Relaxed structures: NbVO5

Biaxial strain was applied to NbVO5 in the (010) plane. Positive strain is tensile. Indices refer to the conventional cell of the ordered crystal (Cm). The atoms and the rest of the lattice relaxed, so that the only stress is the imposed one.

NbVO5 (Cm), relaxed in optB88-vdW (SIESTA):
{"group": "Cm", "cell": {"a": 12.435, "b": 3.719, "c": 4.036, "beta": 90.84}, "sites": [["Nb", "2a", 0.3532, 0.5, 0.9258], ["O", "2a", 0.0075, 0, 0.9991], ["O", "2a", 0.1495, 0, 0.4952], ["O", "2a", 0.1785, 0.5, 0.005], ["O", "2a", 0.3091, 0, 0.999], ["O", "2a", 0.3555, 0.5, 0.4804], ["V", "2a", 0.1466, 0, 0.0956]]}

NbVO5 (Cm), -1.2% biaxial strain in the (010) plane, relaxed in PBEsol (GPAW) (doubtful):
{"group": "Cm", "cell": {"a": 12.104, "b": 3.73, "c": 3.962, "beta": 90.81}, "sites": [["Nb", "2a", 0.3507, 0.5, 0.9231], ["O", "2a", 0.0071, 0, 0.9997], ["O", "2a", 0.1509, 0, 0.498], ["O", "2a", 0.1779, 0.5, 0.0083], ["O", "2a", 0.3115, 0, 0.9947], ["O", "2a", 0.354, 0.5, 0.4799], ["V", "2a", 0.1478, 0, 0.0963]]}

NbVO5 (Cm), +1.2% biaxial strain in the (010) plane, relaxed in PBEsol (GPAW) (doubtful):
{"group": "Cm", "cell": {"a": 12.398, "b": 3.668, "c": 4.058, "beta": 90.81}, "sites": [["Nb", "2a", 0.3535, 0.5, 0.9232], ["O", "2a", 0.007, 0, 0.0003], ["O", "2a", 0.1486, 0, 0.4863], ["O", "2a", 0.1797, 0.5, 0.0031], ["O", "2a", 0.3098, 0, 0.0007], ["O", "2a", 0.3554, 0.5, 0.4918], ["V", "2a", 0.1461, 0, 0.0947]]}

NbVO5 (Cm), +2.4% biaxial strain in the (010) plane, relaxed in PBEsol (GPAW) (doubtful):
{"group": "Cm", "cell": {"a": 12.545, "b": 3.639, "c": 4.106, "beta": 90.81}, "sites": [["Nb", "2a", 0.3547, 0.5, 0.9239], ["O", "2a", 0.0069, 0, 0.0004], ["O", "2a", 0.1476, 0, 0.4798], ["O", "2a", 0.1801, 0.5, 0.9997], ["O", "2a", 0.3094, 0, 0.0046], ["O", "2a", 0.3561, 0.5, 0.4985], ["V", "2a", 0.1452, 0, 0.0931]]}

NbVO5 (Cm), +2.4% biaxial strain in the (010) plane, relaxed in optB88-vdW (SIESTA):
{"group": "Cm", "cell": {"a": 12.734, "b": 3.656, "c": 4.132, "beta": 90.85}, "sites": [["Nb", "2a", 0.3561, 0.5, 0.9253], ["O", "2a", 0.0073, 0, 0.9999], ["O", "2a", 0.1473, 0, 0.4837], ["O", "2a", 0.1793, 0.5, 0.999], ["O", "2a", 0.3082, 0, 0.0064], ["O", "2a", 0.3571, 0.5, 0.4919], ["V", "2a", 0.1448, 0, 0.0939]]}

NbVO5 (Cm), +2.4% biaxial strain in the (010) plane, other dimensions held, relaxed in PBEsol (GPAW) (doubtful):
{"group": "Cm", "cell": {"a": 12.545, "b": 3.699, "c": 4.106, "beta": 90.81}, "sites": [["Nb", "2a", 0.3533, 0.5, 0.9262], ["O", "2a", 0.007, 0, 0.0009], ["O", "2a", 0.1483, 0, 0.4777], ["O", "2a", 0.1806, 0.5, 0.0022], ["O", "2a", 0.31, 0, 0.001], ["O", "2a", 0.3554, 0.5, 0.5009], ["V", "2a", 0.1454, 0, 0.091]]}
